Mg3Tm3Cr8 (Immm)

The starting structure is that of Er3Ag3Ga8 (Immm), with Er replaced by Tm, Ga replaced by Cr, and Ag replaced by Mg.

VASP relaxed the atoms and the lattice in PBE, with PBE PAW potentials (Mg, Cr_pv, Tm_3), a 520 eV cutoff, Gaussian smearing of 0.1 eV and 7×7×7 k-points along the computed cell's own vectors. The spins are collinear and spin–orbit coupling is left out, so no moment has an orbital part. An atom's moment is the part within a sphere round it, so the atoms' moments needn't add up to the cell's. In a test, such moments on V to Ni lay typically 0.2 to 0.4 μB from measured ordered moments. In a test, a search of spin orders like the one below ended with antiparallel spins for three in four known antiferromagnets, and with parallel ones for seven in eight ferromagnets.

Computing times, on virtual CPUs of a shared server
Method | k-points | Work | Runs | Total CPU time
PBE (VASP) | 7×7×7 | 1 cell of 14 atoms, relaxed | 16 | 30 h
A total includes any relaxation, mostly from another method's geometry, and further runs for band edges, spin states, other properties or references, whose cells and meshes can differ.

The atoms moved far, or the cell changed much in shape, as it relaxed. So its bonds may not be those of the starting structure. The 4f electrons of Tm are frozen in the core, as in Tm³⁺, so no computed moment includes theirs. By Hund's rules the free ion has 7 μB, from spin and orbit together, and a crystal's field can lower that. The PBE formation energy is against the pure elements, each relaxed by the same method, and has no fitted corrections. In a test on known compounds, such values lay typically 0.05 eV per atom from measured enthalpies, and over 0.18 in one case of ten.

The crystal is orthorhombic (Immm). Its 14-atom cell in fractional coordinates:
a, b, c = 3.907, 8.611, 8.611 Å; α, β, γ = 75.2°, 76.89°, 103.11°
Mg 0.5 0 0
Mg 0.7774 0.7774 0.2226
Mg 0.2226 0.2226 0.7774
Cr 0.7443 0.0743 0.5857
Cr 0.2557 0.9257 0.4143
Cr 0.2557 0.5857 0.0743
Cr 0.7443 0.4143 0.9257
Cr 0.626 0.7952 0.5432
Cr 0.374 0.2048 0.4568
Cr 0.374 0.5432 0.7952
Cr 0.626 0.4568 0.2048
Tm 0 0.5 0.5
Tm 0 0.1934 0.1934
Tm 0 0.8066 0.8066

Spin moments in μB, without the 4f electrons of Tm, in the same order of atoms:
PBE: 0.00 0.00 0.00 2.27 2.27 −2.27 −2.27 −2.12 −2.12 2.12 2.12 0.00 0.00 0.00

Property | Method and value
Net spin moment of the 14-atom cell, without the 4f electrons of Tm | PBE gives 0.00 μB
Formation energy | PBE gives 0.315 eV/atom
Volume | PBE gives 18.57 Å³ per atom

In PBE the state given has antiparallel spins that cancel, and no gap or one of under 0.1 eV. Its spins started with sizes of 3 μB on Cr. The crystal was first relaxed from a start with parallel spins, and two other patterns of signs were then tried at that geometry. The lower lay 15 meV per atom of Cr below the first state, so it was relaxed in its turn and is the one given. The first had no atom with a moment of 0.1 μB or more, with a net moment of 0.00 μB for this cell. An order that wasn't tried may lie lower. The relaxation kept the symmetry of the atoms and their starting spins. Any distortions of under 0.02 Å were then averaged out.

As the formation energy is positive, the crystal is unstable against its elements in this method.